Relaxed structures: TiS

In TiS, every Ti atom was replaced by Cr, Fe or Hf. Each began in the structure of TiS, and the atoms and the lattice relaxed within its symmetry.

TiS (P63/mmc), relaxed in LAK (VASP):
{"group": "P6_3/mmc", "cell": {"a": 3.3, "c": 6.475}, "sites": [["S", "2c", "1/3", "2/3", 0.25], ["Ti", "2a", 0, 0, 0]]}

TiS (P63/mmc), relaxed in MS-PBEl (VASP):
{"group": "P6_3/mmc", "cell": {"a": 3.249, "c": 6.505}, "sites": [["S", "2c", "1/3", "2/3", 0.25], ["Ti", "2a", 0, 0, 0]]}

CrS (P63/mmc), spin-polarized, not the ground state, relaxed in LDA (GPAW) (doubtful):
{"group": "P6_3/mmc", "cell": {"a": 3.104, "c": 5.706}, "sites": [["Cr", "2a", 0, 0, 0], ["S", "2c", "1/3", "2/3", 0.25]]}

CrS (P63/mmc), spin-polarized, not the ground state, relaxed in LAK (VASP):
{"group": "P6_3/mmc", "cell": {"a": 3.629, "c": 6.111}, "sites": [["Cr", "2a", 0, 0, 0], ["S", "2c", "1/3", "2/3", 0.25]]}

CrS (P63/mmc), spin-polarized, not the ground state, relaxed in MS-PBEl (VASP):
{"group": "P6_3/mmc", "cell": {"a": 3.586, "c": 6.021}, "sites": [["Cr", "2a", 0, 0, 0], ["S", "2c", "1/3", "2/3", 0.25]]}

FeS (P63/mmc), unstable to distortion according to a learned potential, relaxed in r2SCAN (our DFT code):
{"group": "P6_3/mmc", "cell": {"a": 3.333, "c": 5.081}, "sites": [["Fe", "2a", 0, 0, 0], ["S", "2c", "1/3", "2/3", 0.25]]}

FeS (P63/mmc), unstable to distortion according to a learned potential, relaxed in LAK (VASP):
{"group": "P6_3/mmc", "cell": {"a": 3.432, "c": 5.252}, "sites": [["Fe", "2a", 0, 0, 0], ["S", "2c", "1/3", "2/3", 0.25]]}

FeS (P63/mmc), unstable to distortion according to a learned potential, relaxed in MS-PBEl (VASP):
{"group": "P6_3/mmc", "cell": {"a": 3.371, "c": 5.084}, "sites": [["Fe", "2a", 0, 0, 0], ["S", "2c", "1/3", "2/3", 0.25]]}

FeS (P63/mmc), unstable to distortion according to a learned potential, relaxed in HSE06 (our DFT code):
{"group": "P6_3/mmc", "cell": {"a": 3.384, "c": 5.28}, "sites": [["Fe", "2a", 0, 0, 0], ["S", "2c", "1/3", "2/3", 0.25]]}

HfS (P63/mmc), relaxed in r2SCAN (our DFT code):
{"group": "P6_3/mmc", "cell": {"a": 3.332, "c": 7.052}, "sites": [["Hf", "2a", 0, 0, 0], ["S", "2c", "1/3", "2/3", 0.25]]}

HfS (P63/mmc), relaxed in LDA (GPAW):
{"group": "P6_3/mmc", "cell": {"a": 3.282, "c": 6.927}, "sites": [["Hf", "2a", 0, 0, 0], ["S", "2c", "1/3", "2/3", 0.25]]}

HfS (P63/mmc), relaxed in LAK (VASP):
{"group": "P6_3/mmc", "cell": {"a": 3.353, "c": 7.116}, "sites": [["Hf", "2a", 0, 0, 0], ["S", "2c", "1/3", "2/3", 0.25]]}

HfS (P63/mmc), relaxed in MS-PBEl (VASP):
{"group": "P6_3/mmc", "cell": {"a": 3.315, "c": 7.063}, "sites": [["Hf", "2a", 0, 0, 0], ["S", "2c", "1/3", "2/3", 0.25]]}

HfS (P63/mmc), relaxed in HSE06 (our DFT code):
{"group": "P6_3/mmc", "cell": {"a": 3.318, "c": 7.065}, "sites": [["Hf", "2a", 0, 0, 0], ["S", "2c", "1/3", "2/3", 0.25]]}

CrS (P63/mmc), held on the lattice of TiS, spin-polarized, relaxed in r2SCAN (our DFT code):
{"group": "P6_3/mmc", "cell": {"a": 3.268, "c": 6.414}, "sites": [["Cr", "2a", 0, 0, 0], ["S", "2c", "1/3", "2/3", 0.25]]}

CrS (P63/mmc), held on the lattice of TiS, spin-polarized, relaxed in PBEsol (our DFT code):
{"group": "P6_3/mmc", "cell": {"a": 3.207, "c": 6.407}, "sites": [["Cr", "2a", 0, 0, 0], ["S", "2c", "1/3", "2/3", 0.25]]}

CrS (P63/mmc), held on the lattice of TiS, spin-polarized, relaxed in LDA (GPAW):
{"group": "P6_3/mmc", "cell": {"a": 3.189, "c": 6.345}, "sites": [["Cr", "2a", 0, 0, 0], ["S", "2c", "1/3", "2/3", 0.25]]}

CrS (P63/mmc), held on the lattice of TiS, spin-polarized, relaxed in LAK (VASP):
{"group": "P6_3/mmc", "cell": {"a": 3.3, "c": 6.475}, "sites": [["Cr", "2a", 0, 0, 0], ["S", "2c", "1/3", "2/3", 0.25]]}

CrS (P63/mmc), held on the lattice of TiS, spin-polarized, relaxed in MS-PBEl (VASP):
{"group": "P6_3/mmc", "cell": {"a": 3.249, "c": 6.505}, "sites": [["Cr", "2a", 0, 0, 0], ["S", "2c", "1/3", "2/3", 0.25]]}

CrS (P63/mmc), held on the lattice of TiS, spin-polarized, relaxed in HSE06 (our DFT code):
{"group": "P6_3/mmc", "cell": {"a": 3.213, "c": 6.449}, "sites": [["Cr", "2a", 0, 0, 0], ["S", "2c", "1/3", "2/3", 0.25]]}
